Ti3Cu2Ru (Pmmn)

Ti3Cu2Ru was built from Ti3Cu2Al (Pmmn; itself made from TiCu by substitution) by replacing Al by Ru.

How was it computed?
Structure relaxed by LDA in the program VASP. Relaxed separately: the machine-learned potential MACE-MPA-0 and r2SCAN (VASP).

Computing times, on virtual CPUs of a shared server
Method | k-points | One run
LDA (VASP) | 12×4×5 | 2.9 min on 4 CPUs
r2SCAN (VASP) | 12×4×5 | 6.9 min on 16 CPUs
MACE-MPA-0 | n/a | under 1 s on 1 CPU
One run is the wall time to compute the 12-atom cell from scratch, at fixed geometry with those k-points, plus any analysis of its bands, orbitals and charges, which differs between methods.

The cell's proportions changed by 39% as it relaxed. The density of states is a broadened average over interpolated bands, and can be 20% or more from the value at the Fermi level itself.

Where are the atoms?
The crystal is orthorhombic (Pmmn). Its primitive cell in extended XYZ format, in Å:
12
Lattice="0 0 3.0723 9.275 0 0 0 5.7433 0" pbc="T T T"
Ru 0 0.754 1.536
Ru 4.637 4.989 0
Ti 1.49 2.058 0
Ti 0 3.779 1.536
Ti 4.637 1.964 0
Ti 3.147 3.686 1.536
Ti 7.785 2.058 0
Ti 6.128 3.686 1.536
Cu 1.64 5.054 0
Cu 2.997 0.69 1.536
Cu 7.635 5.054 0
Cu 6.278 0.69 1.536

What does the calculation predict?
Formation energy (eV/atom): LDA gives −0.189, MACE-MPA-0 gives −0.203
Volume per atom (Å³): LDA gives 13.64, MACE-MPA-0 gives 14.58, r2SCAN gives 14.48
Bulk modulus (GPa): MACE-MPA-0 gives 138
Density of states within 0.4 eV of E_F (states/eV per atom): LDA gives 0.87, r2SCAN gives 0.87

It has no band gap in LDA.

What is known of its stability?
At 0 K, MACE-MPA-0 finds no imaginary vibration in a supercell of 24 atoms.